Relaxed structures: Au2Sn3Pb

The Sn and Pb atoms of Au2Sn3Pb were arranged in different patterns on the sites that they share. All patterns used one cell of 12 atoms with 8 of these sites, and the atoms and the lattice relaxed.

Au2Sn3Pb (Pn-3m), relaxed in GAM (VASP):
{"group": "Pn-3m", "origin": 2, "cell": {"a": 7.029}, "sites": [["Au", "4c", 0, 0, 0.5], ["Pb", "2a", 0.25, 0.25, 0.25], ["Sn", "6d", 0.25, 0.25, 0.75]]}

Au2Sn3Pb (P-4m2), relaxed in r2SCAN (our DFT code):
{"group": "P-4m2", "cell": {"a": 4.764, "c": 6.888}, "sites": [["Au", "2g", 0, 0.5, 0.2673], ["Pb", "1b", 0.5, 0.5, 0], ["Sn", "1a", 0, 0, 0], ["Sn", "1c", 0.5, 0.5, 0.5], ["Sn", "1d", 0, 0, 0.5]]}

Au2Sn3Pb (P-4m2), relaxed in PBEsol (our DFT code):
{"group": "P-4m2", "cell": {"a": 4.732, "c": 6.826}, "sites": [["Au", "2g", 0, 0.5, 0.2354], ["Pb", "1d", 0, 0, 0.5], ["Sn", "1a", 0, 0, 0], ["Sn", "1b", 0.5, 0.5, 0], ["Sn", "1c", 0.5, 0.5, 0.5]]}

Au2Sn3Pb (P-4m2), relaxed in GAM (VASP):
{"group": "P-4m2", "cell": {"a": 4.966, "c": 7.042}, "sites": [["Au", "2g", 0, 0.5, 0.2347], ["Pb", "1d", 0, 0, 0.5], ["Sn", "1a", 0, 0, 0], ["Sn", "1b", 0.5, 0.5, 0], ["Sn", "1c", 0.5, 0.5, 0.5]]}

Au2Sn3Pb (P42/mcm), relaxed in PBEsol (our DFT code):
{"group": "P4_2/mcm", "cell": {"a": 6.766, "c": 6.672}, "sites": [["Au", "4j", 0.2382, 0.2382, 0.5], ["Pb", "2d", 0.5, 0.5, 0.25], ["Sn", "2b", 0, 0, 0.25], ["Sn", "4e", 0, 0.5, 0.25]]}

Au2Sn3Pb (P42/mcm), relaxed in GAM (VASP):
{"group": "P4_2/mcm", "cell": {"a": 7.029, "c": 7.02}, "sites": [["Au", "4j", 0.2375, 0.2375, 0.5], ["Pb", "2d", 0.5, 0.5, 0.25], ["Sn", "2b", 0, 0, 0.25], ["Sn", "4e", 0, 0.5, 0.25]]}
